Relaxed structures: RbAgInCl6

Films of RbAgInCl6 with (100) faces were cut to different thicknesses. Each has the bulk's composition, and bare surfaces. Indices refer to the conventional cell of the ordered crystal (C2). The in-plane lattice was held at the bulk's, and all atoms relaxed.

RbAgInCl6 (C2), relaxed in r2SCAN+D3(BJ)-ATM:
{"group": "C2", "cell": {"a": 6.986, "b": 11.039, "c": 7.128, "beta": 94.43}, "sites": [["Ag", "2b", 0, 0.6826, 0.5], ["Cl", "4c", 0.1192, 0.5163, 0.7101], ["Cl", "4c", 0.1698, 0.2029, 0.7295], ["Cl", "4c", 0.1948, 0.8372, 0.6823], ["In", "2b", 0, 0.3379, 0.5], ["Rb", "2a", 0, 0.9968, 0]]}

The (100) surface of RbAgInCl6 (C2), 3.5 Å film, relaxed in r2SCAN:
9
Lattice="7.2781 0 0 0 11.0958 0 0 0 15.6529" pbc="T T F"
Cl 5.272 8.092 6.486
Cl 2.582 11.083 6.64
Cl 2.026 3.377 7.615
Ag 3.886 1.918 7.826
Rb 0.247 6.001 7.826
In 3.886 9.452 7.826
Cl 5.745 3.377 8.037
Cl 5.189 11.083 9.013
Cl 2.499 8.092 9.167

The (100) surface of RbAgInCl6 (C2), 3.5 Å film, relaxed in PBEsol:
9
Lattice="7.2123 0 0 0 11.025 0 0 0 15.6529" pbc="T T F"
Cl 5.25 8.041 6.507
Cl 2.573 0.023 6.64
Cl 1.976 3.324 7.628
Ag 3.851 1.912 7.826
Rb 0.244 5.934 7.826
In 3.851 9.401 7.826
Cl 5.726 3.324 8.025
Cl 5.128 0.023 9.013
Cl 2.451 8.041 9.146

The (100) surface of RbAgInCl6 (C2), 3.5 Å film, relaxed in r2SCAN+D3(BJ)-ATM:
9
Lattice="7.1307 0 0 0 11.0381 0 0 0 15.6529" pbc="T T F"
Cl 5.109 8.029 6.412
Cl 2.43 11.015 6.715
Cl 1.925 3.354 7.675
Ag 3.807 1.917 7.826
Rb 0.242 6.036 7.826
In 3.807 9.399 7.826
Cl 5.689 3.354 7.978
Cl 5.184 11.015 8.938
Cl 2.505 8.029 9.241

The (100) surface of RbAgInCl6 (C2), 6.9 Å film, relaxed in r2SCAN:
18
Lattice="7.2781 0 0 0 11.0958 0 0 0 19.1152" pbc="T T F"
Cl 6.419 3.195 6.51
Cl 5.056 7.595 7.232
Ag 4.756 1.943 7.626
Cl 6.067 10.924 7.701
Cl 2.822 0.45 8.033
Cl 3.302 3.947 8.313
In 4.104 9.424 8.404
Rb 0.126 5.54 8.468
Cl 1.924 8.359 8.853
Cl 6.094 2.811 10.262
Rb 0.614 11.088 10.647
In 3.914 3.876 10.712
Cl 4.716 9.495 10.802
Cl 5.196 5.998 11.083
Cl 1.951 5.376 11.414
Ag 3.262 7.491 11.489
Cl 2.962 2.047 11.883
Cl 1.599 8.743 12.605

The (100) surface of RbAgInCl6 (C2), 6.9 Å film, relaxed in PBEsol:
18
Lattice="7.2123 0 0 0 11.025 0 0 0 19.1152" pbc="T T F"
Cl 6.336 3.189 6.549
Cl 5.038 7.564 7.181
Ag 4.707 1.927 7.664
Cl 6.026 10.882 7.727
Cl 2.802 0.444 8.041
Cl 3.252 3.886 8.322
In 4.086 9.353 8.398
Rb 0.095 5.506 8.468
Cl 1.912 8.3 8.846
Cl 6.034 2.787 10.269
Rb 0.638 11.019 10.647
In 3.859 3.84 10.717
Cl 4.694 9.398 10.793
Cl 5.143 5.956 11.074
Cl 1.92 5.369 11.389
Ag 3.239 7.44 11.451
Cl 2.908 2.051 11.935
Cl 1.61 8.702 12.566

The (100) surface of RbAgInCl6 (C2), 6.9 Å film, relaxed in r2SCAN+D3(BJ)-ATM:
18
Lattice="7.1307 0 0 0 11.0381 0 0 0 19.1152" pbc="T T F"
Cl 6.399 3.104 6.478
Cl 4.86 7.532 7.267
Ag 4.701 1.922 7.617
Cl 5.972 10.829 7.743
Cl 2.729 0.489 8.049
Cl 3.295 3.963 8.272
Rb 0.139 5.519 8.393
In 3.971 9.39 8.44
Cl 1.774 8.363 8.898
Cl 6.082 2.844 10.218
Rb 0.586 0 10.722
In 3.885 3.871 10.675
Cl 4.561 9.482 10.843
Cl 5.127 6.009 11.066
Cl 1.884 5.31 11.372
Ag 3.155 7.441 11.498
Cl 2.996 2.013 11.848
Cl 1.457 8.623 12.637

The (100) surface of RbAgInCl6 (C2), 10.4 Å film, relaxed in r2SCAN:
27
Lattice="7.2781 0 0 0 11.0958 0 0 0 22.5774" pbc="T T F"
Cl 4.129 7.805 6.332
Cl 5.948 3.362 6.672
Cl 5.333 0.013 6.801
Ag 4.372 2.002 7.766
Rb 6.805 6.223 7.939
In 3.77 9.456 8.004
Cl 2.538 0.501 8.436
Cl 3.269 3.875 8.788
Cl 1.931 8.333 9.194
Cl 5.459 8.969 9.71
Cl 5.689 1.928 10.405
Cl 5.848 5.434 10.944
In 4.132 3.611 11.289
Ag 4.132 7.343 11.289
Rb 0.493 10.736 11.289
Cl 2.416 5.434 11.634
Cl 2.576 1.928 12.173
Cl 2.806 8.969 12.867
Cl 6.334 8.333 13.383
Cl 4.996 3.875 13.789
Cl 5.727 0.501 14.142
Rb 1.459 6.223 14.638
In 4.495 9.456 14.574
Ag 3.893 2.002 14.811
Cl 2.931 0.013 15.776
Cl 2.316 3.362 15.906
Cl 4.136 7.805 16.246

The (100) surface of RbAgInCl6 (C2), 10.4 Å film, relaxed in PBEsol:
27
Lattice="7.2123 0 0 0 11.025 0 0 0 22.5774" pbc="T T F"
Cl 4.073 7.757 6.346
Cl 5.878 3.324 6.672
Cl 5.269 0.01 6.84
Ag 4.331 1.983 7.796
Rb 6.609 6.154 7.963
In 3.698 9.395 8.023
Cl 2.509 0.524 8.472
Cl 3.263 3.856 8.802
Cl 1.832 8.304 9.175
Cl 5.366 8.886 9.744
Cl 5.661 1.923 10.398
Cl 5.801 5.425 10.996
In 4.095 3.582 11.289
Ag 4.095 7.284 11.289
Rb 0.489 10.661 11.289
Cl 2.389 5.425 11.581
Cl 2.53 1.923 12.179
Cl 2.825 8.886 12.833
Cl 6.358 8.304 13.403
Cl 4.928 3.856 13.776
Cl 5.681 0.524 14.106
Rb 1.581 6.154 14.615
In 4.492 9.395 14.555
Ag 3.859 1.983 14.781
Cl 2.921 0.01 15.737
Cl 2.312 3.324 15.906
Cl 4.118 7.757 16.232

The (100) surface of RbAgInCl6 (C2), 10.4 Å film, relaxed in r2SCAN+D3(BJ)-ATM:
27
Lattice="7.1307 0 0 0 11.0381 0 0 0 22.5774" pbc="T T F"
Cl 4.036 7.741 6.358
Cl 5.824 3.368 6.674
Cl 5.263 0.019 6.834
Ag 4.258 2.003 7.775
Rb 6.769 6.174 7.933
In 3.702 9.405 8.02
Cl 2.429 0.486 8.425
Cl 3.137 3.864 8.805
Cl 1.902 8.268 9.257
Cl 5.393 8.918 9.716
Cl 5.59 1.924 10.384
Cl 5.76 5.416 10.916
In 4.049 3.604 11.289
Ag 4.049 7.311 11.289
Rb 0.483 10.688 11.289
Cl 2.337 5.416 11.662
Cl 2.508 1.924 12.193
Cl 2.705 8.918 12.862
Cl 6.196 8.268 13.321
Cl 4.961 3.864 13.773
Cl 5.668 0.486 14.153
Rb 1.329 6.174 14.644
In 4.395 9.405 14.558
Ag 3.839 2.003 14.803
Cl 2.835 0.019 15.744
Cl 2.274 3.368 15.903
Cl 4.061 7.741 16.22

The (100) surface of RbAgInCl6 (C2), 13.8 Å film, relaxed in r2SCAN:
36
Lattice="7.2781 0 0 0 11.0958 0 0 0 26.0397" pbc="T T F"
Cl 3.944 7.89 6.246
Cl 4.933 0.118 6.73
Cl 5.468 3.466 6.698
Rb 6.691 6.363 7.628
Ag 4.016 2.03 7.849
In 3.596 9.436 8.037
Cl 2.346 0.459 8.668
Cl 2.921 3.851 8.952
Cl 1.771 8.28 9.141
Cl 5.478 8.965 9.524
Cl 5.372 1.82 10.471
Cl 5.866 5.407 10.627
In 4.061 3.703 11.322
Ag 4.577 7.371 11.534
Rb 0.392 10.658 11.566
Cl 2.613 5.721 11.738
Cl 2.256 2.321 12.431
Cl 3.33 9.349 12.439
Cl 5.181 3.801 13.601
Cl 6.256 7.869 13.609
Cl 5.899 0.174 14.302
Ag 3.935 1.823 14.506
Rb 0.841 5.11 14.473
In 4.451 9.251 14.717
Cl 2.646 10.955 15.413
Cl 3.14 7.368 15.568
Cl 3.033 3.418 16.516
Cl 6.741 2.732 16.898
Cl 5.591 9.399 17.088
Cl 6.166 6.007 17.372
In 4.915 3.888 18.002
Ag 4.496 7.578 18.191
Rb 1.821 0.816 18.412
Cl 3.579 5.666 19.309
Cl 3.044 9.014 19.342
Cl 4.568 2.342 19.794

The (100) surface of RbAgInCl6 (C2), 13.8 Å film, relaxed in PBEsol:
36
Lattice="7.2123 0 0 0 11.025 0 0 0 26.0397" pbc="T T F"
Cl 3.887 7.861 6.253
Cl 5.364 3.448 6.683
Cl 4.86 0.129 6.769
Rb 6.501 6.306 7.663
Ag 3.965 2.024 7.883
In 3.517 9.383 8.054
Cl 2.314 0.482 8.722
Cl 2.913 3.838 8.991
Cl 1.654 8.26 9.111
Cl 5.372 8.881 9.562
Cl 5.374 1.814 10.432
Cl 5.849 5.393 10.686
In 4.063 3.663 11.333
Ag 4.534 7.315 11.547
Rb 0.365 10.599 11.565
Cl 2.609 5.674 11.745
Cl 3.241 9.227 12.44
Cl 2.268 2.292 12.451
Cl 5.194 3.714 13.599
Cl 6.167 7.805 13.588
Cl 5.825 0.161 14.295
Ag 3.901 1.803 14.493
Rb 0.858 5.086 14.474
In 4.372 9.176 14.707
Cl 2.586 10.906 15.354
Cl 3.061 7.327 15.607
Cl 3.063 3.368 16.478
Cl 6.781 2.747 16.929
Cl 5.522 9.35 17.049
Cl 6.12 5.995 17.317
In 4.918 3.871 17.986
Ag 4.47 7.536 18.156
Rb 1.934 0.793 18.377
Cl 3.574 5.641 19.271
Cl 3.071 8.961 19.356
Cl 4.547 2.348 19.787

The (100) surface of RbAgInCl6 (C2), 13.8 Å film, relaxed in r2SCAN+D3(BJ)-ATM:
36
Lattice="7.1307 0 0 0 11.0381 0 0 0 26.0397" pbc="T T F"
Cl 3.926 7.841 6.291
Cl 4.974 0.14 6.844
Cl 5.427 3.486 6.834
Rb 6.742 6.314 7.69
Ag 3.937 2.028 7.905
In 3.604 9.387 8.082
Cl 2.241 0.425 8.605
Cl 2.764 3.822 8.983
Cl 1.849 8.195 9.255
Cl 5.495 8.904 9.553
Cl 5.179 1.763 10.553
Cl 5.75 5.337 10.636
In 3.902 3.689 11.349
Ag 4.51 7.327 11.521
Rb 0.424 10.616 11.56
Cl 2.508 5.739 11.759
Cl 3.327 9.339 12.411
Cl 2.085 2.35 12.484
Cl 5.012 3.82 13.628
Cl 6.255 7.869 13.556
Cl 5.831 0.22 14.281
Ag 3.83 1.808 14.519
Rb 0.785 5.097 14.479
In 4.437 9.208 14.691
Cl 2.589 10.856 15.404
Cl 3.161 7.282 15.487
Cl 2.844 3.385 16.486
Cl 6.491 2.676 16.785
Cl 5.576 9.341 17.057
Cl 6.098 5.944 17.435
In 4.735 3.868 17.958
Ag 4.402 7.547 18.135
Rb 1.597 0.795 18.349
Cl 3.365 5.659 19.196
Cl 2.912 9.005 19.206
Cl 4.414 2.322 19.749
